Relaxed structures: CsTe

In CsTe, one Te atom in 16 was replaced by P, Se or Bi. All runs used one cell of 32 atoms, in which the atoms and the lattice relaxed.

CsTe (Pbam), relaxed in HSE06:
{"group": "Pbam", "cell": {"a": 6.273, "b": 11.788, "c": 5.05}, "sites": [["Cs", "4g", 0.1752, 0.1362, 0], ["Te", "4h", 0.1344, 0.4059, 0.5]]}

P substituting for Te in CsTe (Pbam), 1 in 16, spin-polarized, relaxed in HSE06:
32
Lattice="-6.3074 0.0088 -9.9863 6.3074 -0.0088 -9.9863 6.3239 -11.7966 0" pbc="T T T"
Cs 7.432 -10.145 -15.064
Cs 4.254 -7.538 -15.054
Cs 2.059 -4.296 -14.955
Cs -1.097 -1.593 -14.947
Te 7.17 -7.021 -12.559
Te 4.001 -10.677 -12.464
Te 10.308 -10.686 -12.502
Te 5.484 -4.808 -12.54
Te -4.011 -1.096 -12.464
Te 2.296 -1.105 -12.502
Te 0.863 -7.013 -12.407
Te -0.824 -4.8 -12.425
Cs 7.426 -10.208 -10.003
Cs 4.298 -7.51 -10.008
Cs 8.367 -4.305 -10.011
Cs -1.097 -1.621 -9.97
Cs 5.21 -1.602 -10.019
Cs 1.124 -10.136 -9.902
Cs -2.054 -7.529 -9.912
Cs 2.083 -4.315 -9.888
Te 4.06 -10.698 -7.49
Te 10.329 -10.7 -7.49
Te 7.16 -7.021 -7.49
P 0.641 -6.826 -7.49
Te -0.813 -4.839 -7.49
Te 5.485 -4.797 -7.49
Te -3.999 -1.085 -7.49
Te 2.315 -1.123 -7.49
Cs 2.083 -4.315 -5.091
Cs 7.426 -10.208 -4.977
Cs 4.298 -7.51 -4.972
Cs -1.097 -1.621 -5.01

P substituting for Te in CsTe (Pbam), 1 in 16, spin-polarized, relaxed in PBEsol:
32
Lattice="-6.0641 0.0107 -9.7668 6.0641 -0.0107 -9.7668 6.0841 -11.442 0" pbc="T T T"
Cs 7.096 -9.812 -14.766
Cs 4.033 -7.323 -14.694
Cs 2.031 -4.154 -14.636
Cs -1.005 -1.536 -14.625
Te 6.9 -6.858 -12.262
Te 5.245 -4.613 -12.253
Te 3.873 -10.302 -12.18
Te 9.937 -10.313 -12.237
Te 0.836 -6.847 -12.155
Te -0.819 -4.602 -12.164
Te -3.875 -1.106 -12.185
Te 2.189 -1.116 -12.232
Cs 7.098 -9.893 -9.781
Cs 8.095 -4.165 -9.781
Cs 5.059 -1.547 -9.792
Cs 1.032 -9.801 -9.651
Cs -2.031 -7.312 -9.723
Cs 4.059 -7.294 -9.745
Cs 2.063 -4.17 -9.706
Cs -1 -1.58 -9.743
Te 3.952 -10.351 -7.325
Te 9.956 -10.311 -7.325
Te 6.91 -6.85 -7.325
P 0.646 -6.731 -7.325
Te -0.751 -4.709 -7.325
Te 5.258 -4.593 -7.325
Te -3.87 -1.104 -7.325
Te 2.208 -1.142 -7.325
Cs 7.098 -9.893 -4.869
Cs 4.059 -7.294 -4.905
Cs 2.063 -4.17 -4.944
Cs -1 -1.58 -4.907

P substituting for Te in CsTe (Pbam), 1 in 16, spin-polarized, relaxed in r2SCAN:
32
Lattice="-6.2316 0.0071 -9.972 6.2316 -0.0071 -9.972 6.2447 -11.7442 0" pbc="T T T"
Cs 7.29 -10.078 -15.057
Cs 4.149 -7.516 -15.012
Cs 2.078 -4.261 -14.939
Cs -1.038 -1.589 -14.932
Te 10.188 -10.614 -12.488
Te 7.078 -7.007 -12.527
Te 5.403 -4.763 -12.509
Te 2.264 -1.116 -12.486
Te 3.956 -10.607 -12.442
Te 0.847 -7 -12.403
Te -0.829 -4.756 -12.421
Te -3.967 -1.109 -12.444
Cs 7.287 -10.148 -9.987
Cs 4.181 -7.488 -9.963
Cs 8.309 -4.269 -9.991
Cs -1.037 -1.629 -9.953
Cs 5.193 -1.596 -9.998
Cs 1.058 -10.071 -9.873
Cs -2.082 -7.509 -9.918
Cs 2.111 -4.275 -9.906
Te 4.018 -10.646 -7.479
Te 10.203 -10.622 -7.479
Te 7.083 -6.999 -7.479
P 0.661 -6.858 -7.479
Te -0.767 -4.845 -7.479
Te 5.415 -4.746 -7.479
Te -3.96 -1.109 -7.479
Te 2.28 -1.141 -7.479
Cs 2.111 -4.275 -5.052
Cs 7.287 -10.148 -4.971
Cs 4.181 -7.488 -4.995
Cs -1.037 -1.629 -5.005

Se substituting for Te in CsTe (Pbam), 1 in 16, relaxed in HSE06:
32
Lattice="-6.2793 0.0142 -10.0832 6.2793 -0.0142 -10.0832 6.306 -11.7561 0" pbc="T T T"
Cs 7.421 -10.145 -15.164
Cs 4.315 -7.465 -15.194
Cs 2.051 -4.286 -15.117
Cs -1.108 -1.613 -15.102
Te 4.004 -10.635 -12.604
Te 10.283 -10.649 -12.603
Te 0.877 -6.997 -12.587
Te 7.157 -7.011 -12.621
Te -0.817 -4.785 -12.591
Te 5.463 -4.799 -12.617
Te -3.993 -1.094 -12.598
Te 2.286 -1.108 -12.61
Cs 7.425 -10.157 -10.084
Cs 4.281 -7.49 -10.114
Cs 8.33 -4.3 -10.091
Cs -1.09 -1.593 -10.101
Cs 5.171 -1.627 -10.105
Cs 1.141 -10.13 -10.044
Cs -1.965 -7.451 -10.014
Cs 2.005 -4.335 -10
Te 10.308 -10.673 -7.562
Te 4.045 -10.646 -7.562
Te 7.124 -7.008 -7.562
Se 0.676 -6.787 -7.562
Te 5.429 -4.798 -7.562
Te -0.888 -4.721 -7.562
Te -3.961 -1.098 -7.562
Te 2.306 -1.122 -7.562
Cs 2.005 -4.335 -5.124
Cs 7.425 -10.157 -5.041
Cs 4.281 -7.49 -5.011
Cs -1.09 -1.593 -5.024

Se substituting for Te in CsTe (Pbam), 1 in 16, relaxed in PBEsol:
32
Lattice="-6.0185 0.0123 -9.895 6.0185 -0.0123 -9.895 6.0414 -11.3648 0" pbc="T T T"
Cs 7.067 -9.781 -14.915
Cs 4.084 -7.228 -14.912
Cs 2.009 -4.136 -14.825
Cs -1.013 -1.555 -14.817
Te 3.857 -10.207 -12.365
Te 9.876 -10.219 -12.373
Te 0.838 -6.831 -12.369
Te 6.856 -6.844 -12.368
Te -0.827 -4.582 -12.368
Te 5.191 -4.594 -12.369
Te -3.851 -1.093 -12.359
Te 2.168 -1.106 -12.379
Cs 7.059 -9.813 -9.894
Cs 4.028 -7.241 -9.878
Cs 1.977 -4.172 -9.859
Cs 8.028 -4.148 -9.912
Cs -0.997 -1.555 -9.924
Cs 5.006 -1.567 -9.92
Cs 1.048 -9.769 -9.823
Cs -1.934 -7.216 -9.825
Te 3.924 -10.271 -7.421
Te 9.879 -10.281 -7.421
Te 6.856 -6.814 -7.421
Se 0.721 -6.635 -7.421
Te 5.196 -4.561 -7.421
Te -0.82 -4.536 -7.421
Te 2.178 -1.163 -7.421
Te -3.809 -1.137 -7.421
Cs 4.028 -7.241 -4.964
Cs 1.977 -4.172 -4.983
Cs 7.059 -9.813 -4.949
Cs -0.997 -1.555 -4.919

Se substituting for Te in CsTe (Pbam), 1 in 16, relaxed in r2SCAN:
32
Lattice="-6.1977 0.0112 -10.0724 6.1977 -0.0112 -10.0724 6.2185 -11.6936 0" pbc="T T T"
Cs 7.271 -10.059 -15.167
Cs 4.21 -7.441 -15.175
Cs 2.065 -4.251 -15.097
Cs -1.045 -1.606 -15.087
Te 10.149 -10.561 -12.596
Te 3.951 -10.549 -12.585
Te 0.852 -6.984 -12.585
Te 7.05 -6.995 -12.596
Te -0.83 -4.738 -12.587
Te 5.367 -4.75 -12.594
Te -3.948 -1.105 -12.581
Te 2.249 -1.116 -12.6
Cs 7.272 -10.091 -10.076
Cs 4.155 -7.456 -10.068
Cs 8.263 -4.263 -10.084
Cs -1.035 -1.605 -10.089
Cs 5.153 -1.617 -10.094
Cs 1.073 -10.048 -10.014
Cs -1.988 -7.43 -10.006
Cs 2.033 -4.29 -10.021
Te 3.997 -10.584 -7.554
Te 10.162 -10.594 -7.554
Te 7.045 -6.981 -7.554
Se 0.726 -6.816 -7.554
Te -0.831 -4.721 -7.554
Te 5.361 -4.737 -7.554
Te -3.923 -1.123 -7.554
Te 2.267 -1.145 -7.554
Cs 2.033 -4.29 -5.088
Cs 7.272 -10.091 -5.032
Cs 4.155 -7.456 -5.04
Cs -1.035 -1.605 -5.02

Bi substituting for Te in CsTe (Pbam), 1 in 16, spin-polarized, relaxed in HSE06:
32
Lattice="-6.3939 -0.0428 -10.1777 6.3939 0.0428 -10.1777 6.3134 -11.8253 0" pbc="T T T"
Te 4.864 -9.658 -17.811
Cs -1.311 -1.481 -15.616
Cs 1.868 -4.199 -15.34
Cs 7.544 -10.325 -14.938
Cs 4.027 -7.402 -14.868
Te 4.179 -10.835 -12.773
Te 7.193 -6.896 -12.812
Te -3.827 -1.219 -12.778
Te 10.573 -10.792 -12.671
Te -0.873 -4.707 -12.724
Te 5.52 -4.664 -12.72
Te 2.567 -1.176 -12.666
Te 0.8 -6.939 -12.633
Cs 1.15 -10.367 -10.506
Cs 4.428 -7.601 -10.294
Cs 2.01 -4.258 -10.119
Cs 8.262 -4.157 -10.104
Cs 7.772 -10.396 -9.966
Cs -1.148 -1.645 -9.991
Cs 5.083 -1.438 -9.828
Te 3.742 -10.631 -7.633
Bi 0.385 -7.582 -7.633
Te 7.139 -6.963 -7.633
Te -1.101 -5.181 -7.633
Te 5.238 -4.916 -7.633
Te 2.035 -1.408 -7.633
Te -4.192 -1.066 -7.633
Cs 7.772 -10.396 -5.301
Cs -1.148 -1.645 -5.276
Cs 2.01 -4.258 -5.147
Cs 4.428 -7.601 -4.972
Cs 4.027 -7.402 -0.398

Bi substituting for Te in CsTe (Pbam), 1 in 16, spin-polarized, relaxed in PBEsol:
32
Lattice="-6.1112 -0.0512 -9.9824 6.1112 0.0512 -9.9824 6.0154 -11.376 0" pbc="T T T"
Te 4.576 -9.418 -17.469
Cs -1.119 -1.452 -15.273
Cs 1.811 -4.052 -15.068
Cs 7.199 -9.91 -14.65
Cs 3.795 -7.145 -14.633
Te 4.043 -10.416 -12.498
Te 6.801 -6.637 -12.532
Te -0.978 -4.414 -12.482
Te 5.134 -4.363 -12.474
Te -3.616 -1.296 -12.51
Te 0.69 -6.688 -12.424
Te 2.495 -1.245 -12.446
Cs 1.088 -9.961 -10.307
Cs 4.084 -7.284 -10.096
Cs 1.919 -4.121 -9.932
Cs 7.922 -4.001 -9.888
Cs 7.331 -9.96 -9.821
Cs -1.027 -1.614 -9.763
Cs 4.992 -1.401 -9.683
Te 3.684 -10.129 -7.487
Bi 0.414 -7.331 -7.487
Te 6.785 -6.786 -7.487
Te -1.098 -4.911 -7.487
Te 4.95 -4.653 -7.487
Te 2.082 -1.329 -7.487
Te -3.967 -1.011 -7.487
Cs 7.331 -9.96 -5.153
Cs -1.027 -1.614 -5.211
Cs 1.919 -4.121 -5.041
Cs 4.084 -7.284 -4.877
Te 4.043 -10.416 -2.476
Cs 3.795 -7.145 -0.341

Bi substituting for Te in CsTe (Pbam), 1 in 16, spin-polarized, relaxed in r2SCAN:
32
Lattice="-6.2952 -0.0327 -10.1578 6.2952 0.0327 -10.1578 6.2341 -11.7685 0" pbc="T T T"
Te 4.767 -9.661 -17.776
Cs -1.198 -1.493 -15.539
Cs 1.905 -4.171 -15.31
Cs 7.43 -10.255 -14.936
Cs 3.92 -7.389 -14.867
Te 7.055 -6.887 -12.78
Te 4.124 -10.769 -12.739
Te 10.419 -10.736 -12.656
Te -0.901 -4.653 -12.704
Te 5.394 -4.621 -12.691
Te -3.803 -1.234 -12.742
Te 2.493 -1.201 -12.652
Te 0.759 -6.92 -12.614
Cs 1.135 -10.287 -10.458
Cs 4.28 -7.563 -10.26
Cs 2.025 -4.244 -10.109
Cs 8.2 -4.139 -10.085
Cs 7.587 -10.314 -9.95
Cs -1.061 -1.662 -9.995
Cs 5.097 -1.46 -9.855
Te 3.811 -10.555 -7.618
Bi 0.395 -7.533 -7.618
Te 7.046 -6.97 -7.618
Te -1.083 -5.105 -7.618
Te 5.176 -4.864 -7.618
Te 2.091 -1.385 -7.618
Te -4.068 -1.05 -7.618
Cs 7.587 -10.314 -5.286
Cs -1.061 -1.662 -5.241
Cs 2.025 -4.244 -5.127
Cs 4.28 -7.563 -4.976
Cs 3.92 -7.389 -0.37
